Relaxed structures: Pt5In

In Pt5In, every Pt atom was replaced by Mg or Ir. Each began in the structure of Pt5In, and the atoms and the lattice relaxed within its symmetry.

Pt5In (P-62m), relaxed in optB86b-vdW (VASP):
{"group": "P-62m", "cell": {"a": 4.894, "c": 4.656}, "sites": [["In", "1a", 0, 0, 0], ["Pt", "2c", "1/3", "2/3", 0], ["Pt", "3g", 0, 0.3444, 0.5]]}

Pt5In (P-62m), relaxed in OFR2 (VASP):
{"group": "P-62m", "cell": {"a": 4.86, "c": 4.634}, "sites": [["In", "1a", 0, 0, 0], ["Pt", "2c", "1/3", "2/3", 0], ["Pt", "3g", 0, 0.3448, 0.5]]}

Pt5In (P-62m), relaxed in revTPSS (VASP):
{"group": "P-62m", "cell": {"a": 4.856, "c": 4.618}, "sites": [["In", "1a", 0, 0, 0], ["Pt", "2c", "1/3", "2/3", 0], ["Pt", "3g", 0, 0.3443, 0.5]]}

Pt5In (P-62m), relaxed in LDA (SIESTA):
{"group": "P-62m", "cell": {"a": 4.824, "c": 4.586}, "sites": [["In", "1a", 0, 0, 0], ["Pt", "2c", "1/3", "2/3", 0], ["Pt", "3g", 0, 0.3465, 0.5]]}

Mg5In (P-62m), relaxed in optB86b-vdW (VASP):
{"group": "P-62m", "cell": {"a": 5.498, "c": 5.173}, "sites": [["In", "1a", 0, 0, 0], ["Mg", "2c", "1/3", "2/3", 0], ["Mg", "3g", 0, 0.3335, 0.5]]}

Mg5In (P-62m), relaxed in OFR2 (VASP):
{"group": "P-62m", "cell": {"a": 5.448, "c": 5.095}, "sites": [["In", "1a", 0, 0, 0], ["Mg", "2c", "1/3", "2/3", 0], ["Mg", "3g", 0, 0.3315, 0.5]]}

Mg5In (P-62m), relaxed in revTPSS (VASP):
{"group": "P-62m", "cell": {"a": 5.49, "c": 5.155}, "sites": [["In", "1a", 0, 0, 0], ["Mg", "2c", "1/3", "2/3", 0], ["Mg", "3g", 0, 0.3322, 0.5]]}

Mg5In (P-62m), relaxed in LDA (SIESTA):
{"group": "P-62m", "cell": {"a": 5.415, "c": 5.083}, "sites": [["In", "1a", 0, 0, 0], ["Mg", "2c", "1/3", "2/3", 0], ["Mg", "3g", 0, 0.3339, 0.5]]}

Ir5In (P-62m), relaxed in PBEsol (our DFT code):
{"group": "P-62m", "cell": {"a": 4.811, "c": 4.497}, "sites": [["In", "1a", 0, 0, 0], ["Ir", "2c", "1/3", "2/3", 0], ["Ir", "3g", 0, 0.367, 0.5]]}

Ir5In (P-62m), relaxed in optB86b-vdW (VASP):
{"group": "P-62m", "cell": {"a": 4.847, "c": 4.532}, "sites": [["In", "1a", 0, 0, 0], ["Ir", "2c", "1/3", "2/3", 0], ["Ir", "3g", 0, 0.3661, 0.5]]}

Ir5In (P-62m), relaxed in OFR2 (VASP):
{"group": "P-62m", "cell": {"a": 4.821, "c": 4.507}, "sites": [["In", "1a", 0, 0, 0], ["Ir", "2c", "1/3", "2/3", 0], ["Ir", "3g", 0, 0.3676, 0.5]]}

Ir5In (P-62m), relaxed in revTPSS (VASP):
{"group": "P-62m", "cell": {"a": 4.809, "c": 4.499}, "sites": [["In", "1a", 0, 0, 0], ["Ir", "2c", "1/3", "2/3", 0], ["Ir", "3g", 0, 0.3642, 0.5]]}

Ir5In (P-62m), relaxed in LDA (SIESTA):
{"group": "P-62m", "cell": {"a": 4.79, "c": 4.474}, "sites": [["In", "1a", 0, 0, 0], ["Ir", "2c", "1/3", "2/3", 0], ["Ir", "3g", 0, 0.3673, 0.5]]}

Ir5In (P-62m), held on the lattice of Pt5In, relaxed in r2SCAN (our DFT code):
{"group": "P-62m", "cell": {"a": 4.877, "c": 4.655}, "sites": [["In", "1a", 0, 0, 0], ["Ir", "2c", "1/3", "2/3", 0], ["Ir", "3g", 0, 0.3776, 0.5]]}

Ir5In (P-62m), held on the lattice of Pt5In, relaxed in PBEsol (our DFT code):
{"group": "P-62m", "cell": {"a": 4.854, "c": 4.62}, "sites": [["In", "1a", 0, 0, 0], ["Ir", "2c", "1/3", "2/3", 0], ["Ir", "3g", 0, 0.3746, 0.5]]}

Ir5In (P-62m), held on the lattice of Pt5In, relaxed in optB86b-vdW (VASP):
{"group": "P-62m", "cell": {"a": 4.894, "c": 4.656}, "sites": [["In", "1a", 0, 0, 0], ["Ir", "2c", "1/3", "2/3", 0], ["Ir", "3g", 0, 0.3741, 0.5]]}

Ir5In (P-62m), held on the lattice of Pt5In, relaxed in OFR2 (VASP):
{"group": "P-62m", "cell": {"a": 4.86, "c": 4.633}, "sites": [["In", "1a", 0, 0, 0], ["Ir", "2c", "1/3", "2/3", 0], ["Ir", "3g", 0, 0.3753, 0.5]]}

Ir5In (P-62m), held on the lattice of Pt5In, relaxed in revTPSS (VASP):
{"group": "P-62m", "cell": {"a": 4.855, "c": 4.618}, "sites": [["In", "1a", 0, 0, 0], ["Ir", "2c", "1/3", "2/3", 0], ["Ir", "3g", 0, 0.3718, 0.5]]}

Ir5In (P-62m), held on the lattice of Pt5In, relaxed in LDA (SIESTA):
{"group": "P-62m", "cell": {"a": 4.824, "c": 4.586}, "sites": [["In", "1a", 0, 0, 0], ["Ir", "2c", "1/3", "2/3", 0], ["Ir", "3g", 0, 0.3731, 0.5]]}
